Relaxed structures: LaCoNiAs2

In LaCoNiAs2, one As atom in 12 (4-fold site) was replaced by Si, P or Ga. All runs used one cell of 30 atoms, in which the atoms and the lattice relaxed.

LaCoNiAs2 (Cmme), relaxed in r2SCAN:
{"group": "Cmme", "cell": {"a": 5.967, "b": 5.976, "c": 9.399}, "sites": [["As", "4b", 0.25, 0, 0.5], ["As", "4g", 0, 0.25, 0.1336], ["Co", "4g", 0, 0.25, 0.3897], ["La", "4g", 0, 0.25, 0.7503], ["Ni", "4a", 0.25, 0, 0]]}

LaCoNiAs2 (Cmme), relaxed in PBEsol:
{"group": "Cmme", "cell": {"a": 5.894, "b": 5.904, "c": 9.352}, "sites": [["As", "4b", 0.25, 0, 0.5], ["As", "4g", 0, 0.25, 0.1332], ["Co", "4g", 0, 0.25, 0.3866], ["La", "4g", 0, 0.25, 0.7503], ["Ni", "4a", 0.25, 0, 0]]}

LaCoNiAs2 (Cmme), relaxed in r2SCAN+SOC:
{"group": "Cmme", "cell": {"a": 5.968, "b": 5.975, "c": 9.4}, "sites": [["As", "4b", 0.25, 0, 0.5], ["As", "4g", 0, 0.25, 0.1336], ["Co", "4g", 0, 0.25, 0.3897], ["La", "4g", 0, 0.25, 0.7503], ["Ni", "4a", 0.25, 0, 0]]}

LaCoNiAs2 (Cmme), relaxed in HSE12s:
{"group": "Cmme", "cell": {"a": 5.978, "b": 5.985, "c": 9.266}, "sites": [["As", "4b", 0.25, 0, 0.5], ["As", "4g", 0, 0.25, 0.1335], ["Co", "4g", 0, 0.25, 0.3938], ["La", "4g", 0, 0.25, 0.7507], ["Ni", "4a", 0.25, 0, 0]]}

LaCoNiAs2 (Cmme), relaxed in HSE06:
{"group": "Cmme", "cell": {"a": 5.948, "b": 5.958, "c": 9.337}, "sites": [["As", "4b", 0.25, 0, 0.5], ["As", "4g", 0, 0.25, 0.1342], ["Co", "4g", 0, 0.25, 0.392], ["La", "4g", 0, 0.25, 0.75], ["Ni", "4a", 0.25, 0, 0]]}

Si substituting for As (4-fold site) in LaCoNiAs2 (Cmme), 1 in 12, relaxed in r2SCAN:
{"group": "C222", "cell": {"a": 5.94, "b": 17.824, "c": 9.445}, "sites": [["As", "2c", 0, 0.5, 0.5], ["As", "4h", 0, 0.1633, 0.5], ["As", "4h", 0, 0.334, 0.5], ["As", "4k", 0.25, 0.25, 0.8651], ["As", "8l", 0.2499, 0.0835, 0.1332], ["Co", "4k", 0.25, 0.25, 0.6092], ["Co", "8l", 0.2493, 0.0816, 0.3872], ["La", "4k", 0.25, 0.25, 0.2522], ["La", "8l", 0.2496, 0.083, 0.7505], ["Ni", "2a", 0, 0, 0], ["Ni", "2b", 0, 0.5, 0], ["Ni", "4g", 0, 0.1677, 0], ["Ni", "4g", 0, 0.3324, 0], ["Si", "2d", 0, 0, 0.5]]}

Si substituting for As (4-fold site) in LaCoNiAs2 (Cmme), 1 in 12, relaxed in PBEsol:
{"group": "C222", "cell": {"a": 5.873, "b": 17.625, "c": 9.385}, "sites": [["As", "2c", 0, 0.5, 0.5], ["As", "4h", 0, 0.1638, 0.5], ["As", "4h", 0, 0.334, 0.5], ["As", "4k", 0.25, 0.25, 0.8652], ["As", "8l", 0.2497, 0.0836, 0.1331], ["Co", "4k", 0.25, 0.25, 0.612], ["Co", "8l", 0.2491, 0.0818, 0.3851], ["La", "4k", 0.25, 0.25, 0.2517], ["La", "8l", 0.2499, 0.0831, 0.7506], ["Ni", "2a", 0, 0, 0], ["Ni", "2b", 0, 0.5, 0], ["Ni", "4g", 0, 0.1674, 0], ["Ni", "4g", 0, 0.3326, 0], ["Si", "2d", 0, 0, 0.5]]}

Si substituting for As (4-fold site) in LaCoNiAs2 (Cmme), 1 in 12, relaxed in r2SCAN+SOC:
{"group": "C222", "cell": {"a": 5.941, "b": 17.82, "c": 9.446}, "sites": [["As", "2c", 0, 0.5, 0.5], ["As", "4h", 0, 0.1633, 0.5], ["As", "4h", 0, 0.334, 0.5], ["As", "4k", 0.25, 0.25, 0.8651], ["As", "8l", 0.2499, 0.0835, 0.1333], ["Co", "4k", 0.25, 0.25, 0.6092], ["Co", "8l", 0.2493, 0.0816, 0.3872], ["La", "4k", 0.25, 0.25, 0.2522], ["La", "8l", 0.2496, 0.083, 0.7504], ["Ni", "2a", 0, 0, 0], ["Ni", "2b", 0, 0.5, 0], ["Ni", "4g", 0, 0.1677, 0], ["Ni", "4g", 0, 0.3324, 0], ["Si", "2d", 0, 0, 0.5]]}

Si substituting for As (4-fold site) in LaCoNiAs2 (Cmme), 1 in 12, relaxed in HSE12s:
{"group": "C222", "cell": {"a": 5.953, "b": 17.832, "c": 9.31}, "sites": [["As", "2c", 0, 0.5, 0.5], ["As", "4h", 0, 0.1631, 0.5], ["As", "4h", 0, 0.3352, 0.5], ["As", "4k", 0.25, 0.25, 0.8678], ["As", "8l", 0.2496, 0.0827, 0.1345], ["Co", "4k", 0.25, 0.25, 0.6053], ["Co", "8l", 0.2499, 0.4184, 0.3914], ["La", "4k", 0.25, 0.25, 0.2512], ["La", "8l", 0.2494, 0.0834, 0.7511], ["Ni", "2a", 0, 0, 0], ["Ni", "2b", 0, 0.5, 0], ["Ni", "4g", 0, 0.1666, 0], ["Ni", "4g", 0, 0.3336, 0], ["Si", "2d", 0, 0, 0.5]]}

Si substituting for As (4-fold site) in LaCoNiAs2 (Cmme), 1 in 12, relaxed in HSE06:
{"group": "C222", "cell": {"a": 5.921, "b": 17.771, "c": 9.381}, "sites": [["As", "2c", 0, 0.5, 0.5], ["As", "4h", 0, 0.1636, 0.5], ["As", "4h", 0, 0.3345, 0.5], ["As", "4k", 0.25, 0.25, 0.866], ["As", "8l", 0.2496, 0.0829, 0.1346], ["Co", "4k", 0.25, 0.25, 0.607], ["Co", "8l", 0.2496, 0.0817, 0.3894], ["La", "4k", 0.25, 0.25, 0.2519], ["La", "8l", 0.2496, 0.0833, 0.7503], ["Ni", "2a", 0, 0, 0], ["Ni", "2b", 0, 0.5, 0], ["Ni", "4g", 0, 0.1669, 0], ["Ni", "4g", 0, 0.3333, 0], ["Si", "2d", 0, 0, 0.5]]}

P substituting for As (4-fold site) in LaCoNiAs2 (Cmme), 1 in 12, relaxed in r2SCAN:
{"group": "C222", "cell": {"a": 5.948, "b": 17.87, "c": 9.387}, "sites": [["As", "2c", 0, 0.5, 0.5], ["As", "4h", 0, 0.1669, 0.5], ["As", "4h", 0, 0.335, 0.5], ["As", "4k", 0.25, 0.25, 0.8665], ["As", "8l", 0.2497, 0.0832, 0.1345], ["Co", "4k", 0.25, 0.25, 0.6101], ["Co", "8l", 0.2417, 0.0805, 0.3927], ["La", "4k", 0.25, 0.25, 0.2506], ["La", "8l", 0.2486, 0.0828, 0.7485], ["Ni", "2a", 0, 0, 0], ["Ni", "2b", 0, 0.5, 0], ["Ni", "4g", 0, 0.1664, 0], ["Ni", "4g", 0, 0.3336, 0], ["P", "2d", 0, 0, 0.5]]}

P substituting for As (4-fold site) in LaCoNiAs2 (Cmme), 1 in 12, relaxed in PBEsol:
{"group": "C222", "cell": {"a": 5.878, "b": 17.663, "c": 9.332}, "sites": [["As", "2c", 0, 0.5, 0.5], ["As", "4h", 0, 0.1668, 0.5], ["As", "4h", 0, 0.3349, 0.5], ["As", "4k", 0.25, 0.25, 0.8668], ["As", "8l", 0.2498, 0.0832, 0.1344], ["Co", "4k", 0.25, 0.25, 0.6129], ["Co", "8l", 0.2418, 0.0805, 0.39], ["La", "4k", 0.25, 0.25, 0.2505], ["La", "8l", 0.2487, 0.0828, 0.7486], ["Ni", "2a", 0, 0, 0], ["Ni", "2b", 0, 0.5, 0], ["Ni", "4g", 0, 0.1664, 0], ["Ni", "4g", 0, 0.3337, 0], ["P", "2d", 0, 0, 0.5]]}

P substituting for As (4-fold site) in LaCoNiAs2 (Cmme), 1 in 12, relaxed in r2SCAN+SOC:
{"group": "C222", "cell": {"a": 5.949, "b": 17.869, "c": 9.388}, "sites": [["As", "2c", 0, 0.5, 0.5], ["As", "4h", 0, 0.1669, 0.5], ["As", "4h", 0, 0.335, 0.5], ["As", "4k", 0.25, 0.25, 0.8665], ["As", "8l", 0.2496, 0.0832, 0.1345], ["Co", "4k", 0.25, 0.25, 0.6101], ["Co", "8l", 0.2417, 0.0804, 0.3928], ["La", "4k", 0.25, 0.25, 0.2506], ["La", "8l", 0.2486, 0.0828, 0.7485], ["Ni", "2a", 0, 0, 0], ["Ni", "2b", 0, 0.5, 0], ["Ni", "4g", 0, 0.1665, 0], ["Ni", "4g", 0, 0.3336, 0], ["P", "2d", 0, 0, 0.5]]}

P substituting for As (4-fold site) in LaCoNiAs2 (Cmme), 1 in 12, relaxed in HSE12s:
{"group": "C222", "cell": {"a": 5.956, "b": 17.892, "c": 9.259}, "sites": [["As", "2c", 0, 0.5, 0.5], ["As", "4h", 0, 0.1667, 0.5], ["As", "4h", 0, 0.335, 0.5], ["As", "4k", 0.25, 0.25, 0.8668], ["As", "8l", 0.2497, 0.0832, 0.1342], ["Co", "4k", 0.25, 0.25, 0.6061], ["Co", "8l", 0.2422, 0.0805, 0.3963], ["La", "4k", 0.25, 0.25, 0.2502], ["La", "8l", 0.2482, 0.0827, 0.749], ["Ni", "2a", 0, 0, 0], ["Ni", "2b", 0, 0.5, 0], ["Ni", "4g", 0, 0.1666, 0], ["Ni", "4g", 0, 0.3334, 0], ["P", "2d", 0, 0, 0.5]]}

P substituting for As (4-fold site) in LaCoNiAs2 (Cmme), 1 in 12, relaxed in HSE06:
{"group": "C222", "cell": {"a": 5.927, "b": 17.817, "c": 9.325}, "sites": [["As", "2c", 0, 0.5, 0.5], ["As", "4h", 0, 0.1667, 0.5], ["As", "4h", 0, 0.3349, 0.5], ["As", "4k", 0.25, 0.25, 0.866], ["As", "8l", 0.2497, 0.0832, 0.135], ["Co", "4k", 0.25, 0.25, 0.6079], ["Co", "8l", 0.2423, 0.0806, 0.3946], ["La", "4k", 0.25, 0.25, 0.2509], ["La", "8l", 0.2485, 0.0827, 0.7483], ["Ni", "2a", 0, 0, 0], ["Ni", "2b", 0, 0.5, 0], ["Ni", "4g", 0, 0.1666, 0], ["Ni", "4g", 0, 0.3335, 0], ["P", "2d", 0, 0, 0.5]]}

Ga substituting for As (4-fold site) in LaCoNiAs2 (Cmme), 1 in 12, relaxed in r2SCAN:
{"group": "C222", "cell": {"a": 5.952, "b": 17.852, "c": 9.463}, "sites": [["As", "2c", 0, 0.5, 0.5], ["As", "4h", 0, 0.162, 0.5], ["As", "4h", 0, 0.3324, 0.5], ["As", "4k", 0.25, 0.25, 0.8649], ["As", "8l", 0.2499, 0.0835, 0.1327], ["Co", "4k", 0.25, 0.25, 0.6091], ["Co", "8l", 0.2415, 0.4158, 0.3832], ["Ga", "2d", 0, 0, 0.5], ["La", "4k", 0.25, 0.25, 0.2514], ["La", "8l", 0.2492, 0.4164, 0.7522], ["Ni", "2a", 0, 0, 0], ["Ni", "2b", 0, 0.5, 0], ["Ni", "4g", 0, 0.1678, 0], ["Ni", "4g", 0, 0.3324, 0]]}

Ga substituting for As (4-fold site) in LaCoNiAs2 (Cmme), 1 in 12, relaxed in PBEsol:
{"group": "C222", "cell": {"a": 5.885, "b": 17.649, "c": 9.407}, "sites": [["As", "2c", 0, 0.5, 0.5], ["As", "4h", 0, 0.1627, 0.5], ["As", "4h", 0, 0.3324, 0.5], ["As", "4k", 0.25, 0.25, 0.8649], ["As", "8l", 0.2496, 0.0836, 0.1323], ["Co", "4k", 0.25, 0.25, 0.6119], ["Co", "8l", 0.2421, 0.4157, 0.3813], ["Ga", "2d", 0, 0, 0.5], ["La", "4k", 0.25, 0.25, 0.2512], ["La", "8l", 0.249, 0.4164, 0.752], ["Ni", "2a", 0, 0, 0], ["Ni", "2b", 0, 0.5, 0], ["Ni", "4g", 0, 0.1677, 0], ["Ni", "4g", 0, 0.3324, 0]]}

Ga substituting for As (4-fold site) in LaCoNiAs2 (Cmme), 1 in 12, relaxed in r2SCAN+SOC:
{"group": "C222", "cell": {"a": 5.953, "b": 17.851, "c": 9.464}, "sites": [["As", "2c", 0, 0.5, 0.5], ["As", "4h", 0, 0.162, 0.5], ["As", "4h", 0, 0.3324, 0.5], ["As", "4k", 0.25, 0.25, 0.8649], ["As", "8l", 0.2499, 0.0835, 0.1327], ["Co", "4k", 0.25, 0.25, 0.6091], ["Co", "8l", 0.2416, 0.4158, 0.3832], ["Ga", "2d", 0, 0, 0.5], ["La", "4k", 0.25, 0.25, 0.2515], ["La", "8l", 0.2493, 0.4164, 0.7522], ["Ni", "2a", 0, 0, 0], ["Ni", "2b", 0, 0.5, 0], ["Ni", "4g", 0, 0.1679, 0], ["Ni", "4g", 0, 0.3324, 0]]}

Ga substituting for As (4-fold site) in LaCoNiAs2 (Cmme), 1 in 12, relaxed in HSE12s:
{"group": "C222", "cell": {"a": 5.98, "b": 17.921, "c": 9.301}, "sites": [["As", "2c", 0, 0.5, 0.5], ["As", "4h", 0, 0.162, 0.5], ["As", "4h", 0, 0.3338, 0.5], ["As", "4k", 0.25, 0.25, 0.8678], ["As", "8l", 0.2495, 0.0825, 0.1337], ["Co", "4k", 0.25, 0.25, 0.6044], ["Co", "8l", 0.2416, 0.4159, 0.3879], ["Ga", "2d", 0, 0, 0.5], ["La", "4k", 0.25, 0.25, 0.2498], ["La", "8l", 0.2481, 0.4152, 0.7543], ["Ni", "2a", 0, 0, 0], ["Ni", "2b", 0, 0.5, 0], ["Ni", "4g", 0, 0.1666, 0], ["Ni", "4g", 0, 0.3338, 0]]}

Ga substituting for As (4-fold site) in LaCoNiAs2 (Cmme), 1 in 12, relaxed in HSE06:
{"group": "C222", "cell": {"a": 5.941, "b": 17.822, "c": 9.387}, "sites": [["As", "2c", 0, 0.5, 0.5], ["As", "4h", 0, 0.1626, 0.5], ["As", "4h", 0, 0.333, 0.5], ["As", "4k", 0.25, 0.25, 0.8661], ["As", "8l", 0.2494, 0.0828, 0.1343], ["Co", "4k", 0.25, 0.25, 0.6065], ["Co", "8l", 0.2418, 0.4157, 0.386], ["Ga", "2d", 0, 0, 0.5], ["La", "4k", 0.25, 0.25, 0.2504], ["La", "8l", 0.2484, 0.4157, 0.7531], ["Ni", "2a", 0, 0, 0], ["Ni", "2b", 0, 0.5, 0], ["Ni", "4g", 0, 0.1667, 0], ["Ni", "4g", 0, 0.3337, 0]]}
